Orthorhombic LiMg2Ir3Ni3Ga3 from first principles

LiMg2Ir3Ni3Ga3 was derived from MgIrNiGa (F-43m) by replacing 33.3% of the Mg by Li in an ordered pattern.

Method
We optimised the atoms and lattice with plane-wave r2SCAN, keeping the symmetry. For comparison we relaxed it with the hybrid HSE06 and PBEsol.

Computing times, on virtual CPUs of a shared AMD EPYC server
Method | k-points | One run
r2SCAN | 8×8×8 | 3.8 min on 1 CPU
PBEsol | 8×8×8 | 2.4 min on 1 CPU
r2SCAN (second run) | 8×8×8 | 2.9 min on 1 CPU
HSE06 | 8×8×8 | 1.8 min on 16 CPUs
One run is the wall time to compute the 12-atom cell from scratch, at fixed geometry with those k-points, plus any analysis of its bands, orbitals and charges, which differs between methods.

The properties listed below are for a state with no moment on Ni. HSE06 tends to make a metal's bands too wide and its moments too large, so a GGA is often nearer to measurement. The density of states is a broadened average over interpolated bands, and can be 20% or more from the value at the Fermi level itself.

Structure
The crystal is orthorhombic (Imm2). Its primitive cell in extended XYZ format, in Å:
12
Lattice="-2.9597 0 -2.9597 0 -5.925 0 -2.956 -2.9625 5.9157" pbc="T T T"
Li 0 -5.92 0
Mg -2.968 -5.926 2.968
Mg -2.948 -2.963 -0.012
Ni -1.48 -1.416 -1.48
Ni -4.463 -7.44 1.503
Ni -1.453 -4.477 1.453
Ga 0 -2.987 0
Ga -2.946 -2.953 2.946
Ga -2.969 -5.915 0.01
Ir -1.48 -4.497 -1.48
Ir -4.464 -4.416 1.504
Ir -1.452 -1.453 1.452

Properties
Property | r2SCAN | HSE06 | PBEsol
Formation energy (eV/atom) | −0.407 | −0.484 | −0.371
Volume per atom (Å³) | 12.96 | 12.96 | 12.87
Bulk modulus (GPa) | n/a | n/a | 170
Density of states within 0.4 eV of E_F (states/eV per atom) | 0.32 | 0.22 | 0.34
Shear modulus (GPa) | n/a | n/a | 66

It has no band gap in r2SCAN, and the states at the Fermi level are mainly Ni d and Ir d. It has none in HSE06 either.

Stability
At 0 K, r2SCAN finds no imaginary vibration at the zone centre. Its r2SCAN energy of mixing from MgIrNiGa and LiIrNiGa in the F-43m structure is −5 meV/atom.